Relaxed structures: Ag2O

Hydrostatic pressure was applied to Ag2O. The atoms and the lattice relaxed at each pressure.

Ag2O (Pn-3m), relaxed in r2SCAN (VASP):
{"group": "Pn-3m", "origin": 2, "cell": {"a": 4.754}, "sites": [["Ag", "4c", 0, 0, 0.5], ["O", "2a", 0.25, 0.25, 0.25]]}

Ag2O (Pn-3m), relaxed in WC (SIESTA):
{"group": "Pn-3m", "origin": 2, "cell": {"a": 4.732}, "sites": [["Ag", "4c", 0, 0, 0.5], ["O", "2a", 0.25, 0.25, 0.25]]}

Ag2O (Pn-3m), at 3 GPa, relaxed in r2SCAN (VASP):
{"group": "Pn-3m", "origin": 2, "cell": {"a": 4.702}, "sites": [["Ag", "4c", 0, 0, 0.5], ["O", "2a", 0.25, 0.25, 0.25]]}

Ag2O (Pn-3m), at 3 GPa, relaxed in PBEsol (VASP):
{"group": "Pn-3m", "origin": 2, "cell": {"a": 4.654}, "sites": [["Ag", "4c", 0, 0, 0.5], ["O", "2a", 0.25, 0.25, 0.25]]}

Ag2O (Pn-3m), at 3 GPa, relaxed in WC (SIESTA):
{"group": "Pn-3m", "origin": 2, "cell": {"a": 4.683}, "sites": [["Ag", "4c", 0, 0, 0.5], ["O", "2a", 0.25, 0.25, 0.25]]}

Ag2O (Pn-3m), at 6 GPa, relaxed in r2SCAN (VASP):
{"group": "Pn-3m", "origin": 2, "cell": {"a": 4.658}, "sites": [["Ag", "4c", 0, 0, 0.5], ["O", "2a", 0.25, 0.25, 0.25]]}

Ag2O (Pn-3m), at 6 GPa, relaxed in PBEsol (VASP):
{"group": "Pn-3m", "origin": 2, "cell": {"a": 4.613}, "sites": [["Ag", "4c", 0, 0, 0.5], ["O", "2a", 0.25, 0.25, 0.25]]}

Ag2O (Pn-3m), at 6 GPa, relaxed in WC (SIESTA):
{"group": "Pn-3m", "origin": 2, "cell": {"a": 4.64}, "sites": [["Ag", "4c", 0, 0, 0.5], ["O", "2a", 0.25, 0.25, 0.25]]}

Ag2O (Pn-3m), at 12 GPa, relaxed in r2SCAN (VASP):
{"group": "Pn-3m", "origin": 2, "cell": {"a": 4.585}, "sites": [["Ag", "4c", 0, 0, 0.5], ["O", "2a", 0.25, 0.25, 0.25]]}

Ag2O (Pn-3m), at 12 GPa, relaxed in PBEsol (VASP):
{"group": "Pn-3m", "origin": 2, "cell": {"a": 4.543}, "sites": [["Ag", "4c", 0, 0, 0.5], ["O", "2a", 0.25, 0.25, 0.25]]}

Ag2O (Pn-3m), at 12 GPa, relaxed in WC (SIESTA):
{"group": "Pn-3m", "origin": 2, "cell": {"a": 4.57}, "sites": [["Ag", "4c", 0, 0, 0.5], ["O", "2a", 0.25, 0.25, 0.25]]}
